Rb3TaSe4 (I-42m)

Rb3TaSe4 was modelled from Rb3VSe4 (I-42m; itself made from K3VSe4 by substitution) by replacing V by Ta.

PBE: plane-wave DFT (GPAW), gave the structure
PET-OMat-S: machine-learned potential, relaxed for itself

Computing times, on virtual CPUs of a shared server
Method | k-points | One run
PBE (GPAW) | 5×5×5 | 4.2 min on 2 CPUs
PET-OMat-S | n/a | under 1 s on 1 CPU
One run is the wall time to compute the 8-atom cell from scratch, at fixed geometry with those k-points, plus any analysis of its bands, orbitals and charges, which differs between methods.

A machine-learned potential finds that this structure, once disturbed, distorts and gains at least 65 meV per atom.

data_Rb3TaSe4
_symmetry_space_group_name_H-M 'I-42m'
_symmetry_Int_Tables_number 121
_cell_length_a 7.385
_cell_length_b 7.385
_cell_length_c 13.765
_cell_angle_alpha 90
_cell_angle_beta 90
_cell_angle_gamma 90
loop_
_atom_site_label
_atom_site_fract_x
_atom_site_fract_y
_atom_site_fract_z
Ta1 0 0 0
Se1 0.3095 0.3095 0.4001
Rb1 0 0 0.5
Rb2 0 0.5 0.25

Rb has 4 Se at 3.39 to 3.51 Å; Ta has 4 Se at 2.42 Å.

Property | Method and value
Band gap (eV) | PBE gives 2.33
Formation energy (eV/atom) | PBE gives −1.073, PET-OMat-S gives −1.072
Volume per atom (Å³) | PBE gives 46.92, PET-OMat-S gives 46.86

In PBE the gap is direct; the valence edge is mainly Se p; the conduction edge is mainly Ta d.

At 0 K, PET-OMat-S finds a vibration that is very soft or unstable.